Trigonal Bi6Cu2SiGeSe14 from first principles

This crystal was modelled from La3CuSiSe7 (P63) by replacing La by Bi, then replacing 50% of the Si by Ge in an ordered pattern.

Method
VASP relaxed the cell in r2SCAN, with PBE PAW potentials (Si, Cu, Ge_d, Se, Bi_d), a 500 eV cutoff, Gaussian smearing of 0.02 eV. That geometry also served for the hybrid HSE06 (VASP). A copy was also relaxed with PBEsol (VASP).

Computing times, on virtual CPUs of a shared Intel Xeon server
Method | k-points | One run
r2SCAN (VASP) | 2×2×3 | not given
r2SCAN (GPAW) | 2×2×3 | 12 min on 8 CPUs
PBEsol (VASP) | 2×2×3 | not given
MS-B86bl (VASP) | 2×2×3 | not given
LAK (VASP) | 2×2×3 | not given
HSE12 (VASP) | 1×1×2 | not given
HSE06 (VASP) | 1×1×2 | not given
One run is the wall time to compute the 24-atom cell from scratch, at fixed geometry with those k-points, plus any analysis of its bands, orbitals and charges, which differs between methods.

Spin-orbit coupling is left out of the properties listed below, though the crystal holds Bi.

Properties
Property | Method and value
Band gap (eV) | r2SCAN gives 1.29, HSE06 gives 1.87, PBEsol gives 0.91
Formation energy (eV/atom) | r2SCAN gives −0.364, PBEsol gives −0.307
Volume per atom (Å³) | r2SCAN gives 26.60, PBEsol gives 24.66
Harmonic-mean electron mass (m_e) | r2SCAN gives 0.398, PBEsol gives 0.282

In r2SCAN the gap is indirect; the valence edge is mainly Se p and Cu d; the conduction edge is mainly Bi p and Se p.

Stability
At 0 K, the machine-learned potential MACE-MPA-0 finds no imaginary vibration in a supercell of 48 atoms.

Structure
data_Bi6Cu2SiGeSe14
_symmetry_space_group_name_H-M 'P3'
_symmetry_Int_Tables_number 143
_cell_length_a 10.912
_cell_length_b 10.912
_cell_length_c 6.19
_cell_angle_alpha 90
_cell_angle_beta 90
_cell_angle_gamma 120
loop_
_atom_site_label
_atom_site_fract_x
_atom_site_fract_y
_atom_site_fract_z
Ge1 0.3333 0.6667 0.4364
Si1 0.6667 0.3333 0.9325
Cu1 0 0 0.4333
Cu2 0 0 0.9309
Se1 0.3333 0.6667 0.8073
Se2 0.6667 0.3333 0.2914
Se3 0.1691 0.2464 0.4691
Se4 0.2462 0.0779 0.9678
Se5 0.1048 0.5167 0.2835
Se6 0.5899 0.1115 0.7885
Bi1 0.2084 0.3654 0.0532
Bi2 0.3671 0.1574 0.5532